Relaxed structures: Nb2O5

A uniaxial stress strained Nb2O5 along [100]. Positive strain is tensile. The atoms and the rest of the lattice relaxed, so that the only stress is the imposed one.

Nb2O5 (Cmmm), -0.8% uniaxial strain along [100], relaxed in PBEsol (Quantum ESPRESSO):
{"group": "Cmmm", "cell": {"a": 3.8, "b": 13.094, "c": 3.857}, "sites": [["Nb", "4j", 0, 0.355, 0.5], ["O", "2c", 0, 0.5, 0.5], ["O", "4i", 0, 0.3508, 0], ["O", "4j", 0, 0.1853, 0.5]]}

Nb2O5 (Cmmm), +0.8% uniaxial strain along [100], relaxed in PBEsol (Quantum ESPRESSO):
{"group": "Cmmm", "cell": {"a": 3.861, "b": 12.976, "c": 3.854}, "sites": [["Nb", "4j", 0, 0.3536, 0.5], ["O", "2c", 0, 0.5, 0.5], ["O", "4i", 0, 0.3487, 0], ["O", "4j", 0, 0.1838, 0.5]]}

Nb2O5 (Cmmm), +1.6% uniaxial strain along [100], relaxed in PBEsol (Quantum ESPRESSO):
{"group": "Cmmm", "cell": {"a": 3.891, "b": 12.919, "c": 3.852}, "sites": [["Nb", "4j", 0, 0.353, 0.5], ["O", "2c", 0, 0.5, 0.5], ["O", "4i", 0, 0.3478, 0], ["O", "4j", 0, 0.1832, 0.5]]}

Nb2O5 (Cmmm), +1.6% uniaxial strain along [100], other dimensions held, relaxed in PBEsol (Quantum ESPRESSO):
{"group": "Cmmm", "cell": {"a": 3.891, "b": 13.032, "c": 3.855}, "sites": [["Nb", "4j", 0, 0.3535, 0.5], ["O", "2c", 0, 0.5, 0.5], ["O", "4i", 0, 0.3484, 0], ["O", "4j", 0, 0.1838, 0.5]]}
